Computed properties of Zr8AgAuGa2 (P422)

Zr8AgAuGa2 was modelled from Zr4CuGa (I422) by replacing Cu by Ag, then replacing 50% of the Ag by Au in an ordered pattern.

r2SCAN: meta-GGA DFT, gave the structure
HSE06: hybrid DFT, relaxed for itself
PBEsol: plane-wave DFT, relaxed for itself
MACE-MPA-0: machine-learned potential, relaxed for itself

Computing times, on virtual CPUs of a shared Intel Xeon server
Method | k-points | One run
r2SCAN | 6×5×5 | 2.4 min on 2 CPUs
PBEsol | 6×5×5 | 2.7 min on 2 CPUs
r2SCAN+SOC | 6×5×5 | 2 min on 6 CPUs
HSE06 | 6×5×5 | 2.6 min on 8 CPUs
MACE-MPA-0 | n/a | under 1 s on 1 CPU
One run is the wall time to compute the 12-atom cell from scratch, at fixed geometry with those k-points, plus any analysis of its bands, orbitals and charges, which differs between methods.

HSE06 tends to make a metal's bands too wide and its moments too large, so a GGA is often nearer to measurement. The density of states is a broadened average over interpolated bands, and can be 20% or more from the value at the Fermi level itself.

Property | Method and value
Formation energy (eV/atom) | r2SCAN gives −0.352, HSE06 gives −0.311, PBEsol gives −0.346, MACE-MPA-0 gives −0.308
Volume per atom (Å³) | r2SCAN gives 20.79, HSE06 gives 20.80, PBEsol gives 20.12, MACE-MPA-0 gives 21.09
Bulk modulus (GPa) | MACE-MPA-0 gives 93
Density of states within 0.4 eV of E_F (states/eV per atom) | r2SCAN gives 1.08, HSE06 gives 0.90, PBEsol gives 1.14

It has no band gap in r2SCAN, and the states at the Fermi level are mainly Zr d. It has none in HSE06 either.

At 0 K, r2SCAN finds no imaginary vibration at the zone centre.

The crystal is tetragonal (P422). Its primitive cell in fractional coordinates:
a, b, c = 5.342, 6.835, 6.835 Å; α, β, γ = 90°, 90°, 90°
Au 0 0 0
Ag 0.5 0.5 0.5
Ga 0.5 0 0
Ga 0 0.5 0.5
Zr 0.7508 0.8483 0.3459
Zr 0.2492 0.3459 0.8483
Zr 0.7508 0.3459 0.1517
Zr 0.2492 0.8483 0.6541
Zr 0.7508 0.1517 0.6541
Zr 0.2492 0.6541 0.1517
Zr 0.7508 0.6541 0.8483
Zr 0.2492 0.1517 0.3459